Monoclinic Li2TaVN4 from first principles

Li2TaVN4 was built from Li2TaNbN4 (C2/m; itself made from NaTaN2 by substitution) by replacing Nb by V.

How was it computed?
VASP relaxed the cell in LDA, with PBE PAW potentials (Li_sv, N, V_sv, Ta_pv), a 520 eV cutoff, Gaussian smearing of 0.1 eV. A copy was also relaxed with the machine-learned potential MACE-MPA-0.

Computing times, on virtual CPUs of a shared server
Method | k-points | One run
LDA (VASP) | 13×13×7 | 8.5 min on 2 CPUs
MACE-MPA-0 | n/a | under 1 s on 1 CPU
One run is the wall time to compute the 8-atom cell from scratch, at fixed geometry with those k-points, plus any analysis of its bands, orbitals and charges, which differs between methods.

A machine-learned potential finds that this structure, once disturbed, distorts and gains at least 47 meV per atom.

Where are the atoms?
The crystal is monoclinic (C2/m). Its primitive cell in fractional coordinates:
a, b, c = 5.189, 5.189, 5.097 Å; α, β, γ = 98.98°, 98.98°, 32.99°
Li 0.7449 0.7449 0.236
Li 0.2551 0.2551 0.764
N 0.1122 0.1122 0.3572
N 0.391 0.391 0.121
N 0.609 0.609 0.879
N 0.8878 0.8878 0.6428
V 0 0 0
Ta 0.5 0.5 0.5

Li has 6 N at 2.08 to 2.32 Å; Ta has 6 N at 2.05 to 2.06 Å; V has 6 N at 1.97 to 1.99 Å.

What does the calculation predict?
Formation energy (eV/atom): LDA gives −1.192, MACE-MPA-0 gives −0.901
Volume per atom (Å³): LDA gives 9.21, MACE-MPA-0 gives 9.85
Bulk modulus (GPa): MACE-MPA-0 gives 132

It has no band gap in LDA.

What is known of its stability?
At 0 K, MACE-MPA-0 finds it unstable, with imaginary vibration at the zone centre (down to 278i cm⁻¹).